Orthorhombic Ta2Nb2AsSb3 from first principles

This crystal was derived from Ta2Nb2AsP3 (Pmm2; itself made from NbP by substitution) by replacing P by Sb.

Method
r2SCAN: meta-GGA DFT (our DFT code), gave the structure
HSE06: hybrid DFT (our DFT code), relaxed for itself
PBEsol: plane-wave DFT (our DFT code), relaxed for itself
PET-OMat-S: machine-learned potential, relaxed for itself

Computing times, on virtual CPUs of a shared Intel Xeon server
Method | k-points | One run
r2SCAN (our DFT code) | 10×10×3 | 2.4 min on 2 CPUs
PBEsol (our DFT code) | 10×10×3 | 2.5 min on 1 CPU
MGGAC (VASP) | 10×10×3 | not given
r2SCAN+D3(BJ)-ATM+SOC (our DFT code) | 10×10×3 | 6.4 min on 2 CPUs
HSE06 (our DFT code) | 8×8×3 | 2.5 min on 6 CPUs
HSEsol (our DFT code) | 8×8×3 | 3.4 min on 4 CPUs
PET-OMat-S | n/a | under 1 s on 1 CPU
One run is the wall time to compute the 8-atom cell from scratch, at fixed geometry with those k-points, plus any analysis of its bands, orbitals and charges, which differs between methods.

HSE06 tends to make a metal's bands too wide and its moments too large, so a GGA is often nearer to measurement. The density of states is a broadened average over interpolated bands, and can be 20% or more from the value at the Fermi level itself.

Structure
The crystal is orthorhombic, Pmm2 (No. 25), with a = 3.617 Å, b = 3.657 Å, c = 12.287 Å. Its sites are Sb 1b (0, 1/2, 0.6746), 1d (1/2, 1/2, 0.4179), 1c (1/2, 0, 0.1600); As 1a (0, 0, 0.9174); Nb 1d (1/2, 1/2, 0.9866), 1b (0, 1/2, 0.2457); Ta 1a (0, 0, 0.5046), 1c (1/2, 0, 0.7628).

Properties
Formation energy (eV/atom): r2SCAN gives −0.230, HSE06 gives −0.307, PBEsol gives −0.225, PET-OMat-S gives −0.146
Volume per atom (Å³): r2SCAN gives 20.32, HSE06 gives 19.98, PBEsol gives 19.83, PET-OMat-S gives 20.63
Bulk modulus (GPa): PBEsol gives 151, PET-OMat-S gives 139
Density of states at E_F (states/eV per atom): r2SCAN gives 0.21, HSE06 gives 0.16, PBEsol gives 0.23
Shear modulus (GPa): PBEsol gives 68, PET-OMat-S gives 67
Debye temperature from elasticity (K): PBEsol gives 315, PET-OMat-S gives 315
Highest phonon at Γ (cm⁻¹): r2SCAN gives 241, PBEsol gives 249, PET-OMat-S gives 242

It has no band gap in r2SCAN, and the states at the Fermi level are mainly Nb d and Ta d. It has none in HSE06 or HSEsol either.

Stability
At 0 K, r2SCAN finds no imaginary vibration at the zone centre.